Computed properties of Rb2LiAu3 (P-3m1)

This crystal was modelled from CsAu (Pm-3m) by replacing Cs by Rb, then replacing 33.3% of the Rb by Li in an ordered pattern.

VASP relaxed the cell in PBE, with PBE PAW potentials (Li_sv, Rb_sv, Au), a 520 eV cutoff, Gaussian smearing of 0.1 eV. That geometry also served for G0W0@PBE (ABINIT). A copy was also relaxed with r2SCAN+SOC (our DFT code) and the machine-learned potential PET-MAD-S 1.6.

Computing times, on virtual CPUs of a shared Intel Xeon (Granite Rapids) server
Method | k-points | One run
PBE (VASP) | 8×8×5 | not given
r2SCAN+SOC (our DFT code) | 8×8×5 | 2.4 min on 8 CPUs
HSEsol (our DFT code) | 4×4×3 | 3.6 min on 2 CPUs
G0W0@PBE (ABINIT) | 4×4×3 | not given
PET-MAD-S 1.6 | n/a | under 1 s on 1 CPU
One run is the wall time to compute the 6-atom cell from scratch, at fixed geometry with those k-points, plus any analysis of its bands, orbitals and charges, which differs between methods.

An atom moved by 1.3 Å as the cell relaxed, so its bonds may not be those that it was built with. The cell's proportions changed by 83% as it relaxed. The G0W0@PBE k-mesh misses a band edge, which was reached by a step of 0.56 eV along the PBE bands. In PBE, the valence edge lies off the points of symmetry and was only roughly located, which at times puts the hole mass 10% or more off.

The crystal is trigonal (P-3m1). Its primitive cell in extended XYZ format, in Å:
6
Lattice="3.3257 0 3.3257 0 3.3257 3.3257 -6.0968 -6.0968 6.0968" pbc="T T T"
Li 0 0 0
Rb -0.671 -0.671 3.996
Rb -2.1 -2.1 8.752
Au -4.739 -4.739 8.065
Au 1.968 1.968 4.683
Au -3.048 -3.048 3.048

Band gap (eV): PBE gives 0.30, G0W0@PBE gives 0.70, r2SCAN+SOC gives 0.26
Formation energy (eV/atom): PBE gives −0.346, r2SCAN+SOC gives −0.311, PET-MAD-S 1.6 gives −0.328
Volume per atom (Å³): PBE gives 33.72, r2SCAN+SOC gives 32.09, PET-MAD-S 1.6 gives 32.14
Bulk modulus (GPa): PET-MAD-S 1.6 gives 21
Harmonic-mean electron mass (m_e): PBE gives 0.439
Harmonic-mean hole mass (m_e): PBE gives 0.62
Shear modulus (GPa): PET-MAD-S 1.6 gives 10

In PBE the gap is indirect.

At 0 K, PBE in our DFT code finds no imaginary vibration at the zone centre.